Computed properties of Sc2NiIn8 (P4/mmm)

The starting structure is a calculated one from the Alexandria database (agm005889720).

We optimised the atoms and lattice with plane-wave r2SCAN in our DFT code, keeping the symmetry. For comparison we relaxed it with the hybrid HSE06 (our DFT code), PBEsol (our DFT code) and the machine-learned potential MACE-MPA-0.

Computing times, on virtual CPUs of a shared AMD EPYC server
Method | k-points | One run
r2SCAN (our DFT code) | 7×7×3 | 55 s on 1 CPU
r2SCAN (VASP) | 7×7×3 | not given
PBEsol (our DFT code) | 7×7×3 | 28 s on 1 CPU
r2SCAN+rVV10 (our DFT code) | 7×7×3 | 32 s on 1 CPU
HSE06 (our DFT code) | 7×7×3 | 62 s on 8 CPUs
MACE-MPA-0 | n/a | under 1 s on 1 CPU
PBEsol+DMFT (w2dynamics) | 8×8×4 | not given
One run is the wall time to compute the 11-atom cell from scratch, at fixed geometry with those k-points, plus any analysis of its bands, orbitals and charges, which differs between methods. DMFT's k-points and times are for primitive cells, which can have fewer atoms, and one run covers its bands and all the iterations of its loop.

The properties listed below are for a state with no moment on Ni. HSE06 tends to make a metal's bands too wide and its moments too large, so a GGA is often nearer to measurement. The density of states is a broadened average over interpolated bands, and can be 20% or more from the value at the Fermi level itself.

{"space_group": "P4/mmm (No. 123)", "abc_angstrom": [4.51, 4.51, 11.74], "angles": [90, 90, 90], "sites": [["Sc", "2g", 0, 0, 0.311], ["Ni", "1a", 0, 0, 0], ["In", "2e", 0, 0.5, 0.5], ["In", "2h", 0.5, 0.5, 0.3083], ["In", "4i", 0, 0.5, 0.1245]]}

Property | r2SCAN | HSE06 | PBEsol | MACE-MPA-0
Formation energy (eV/atom) | −0.347 | −0.329 | −0.314 | −0.264
Volume per atom (Å³) | 21.71 | 21.77 | 21.19 | 22.42
Bulk modulus (GPa) | n/a | n/a | 73 | 62
Density of states within 0.4 eV of E_F (states/eV per atom) | 0.39 | 0.34 | 0.42 | n/a
Shear modulus (GPa) | n/a | n/a | 31 | 25
Debye temperature from elasticity (K) | n/a | n/a | 245 | 220
Highest phonon at Γ (cm⁻¹) | n/a | n/a | 201 | 183

It has no band gap in r2SCAN, and the states at the Fermi level are mainly In p and Sc d. It has none in HSE06 either. Dynamical mean-field theory (PBEsol+DMFT in w2dynamics; U = 8.5 eV and J = 0.93 eV on Ni d) describes the paramagnet at 600 K. Such results depend on U and J. The paramagnet is a Fermi liquid. It has a mass enhancement of 1.0 and no large unscreened d moment.

At 0 K, PBEsol finds no imaginary vibration at the zone centre.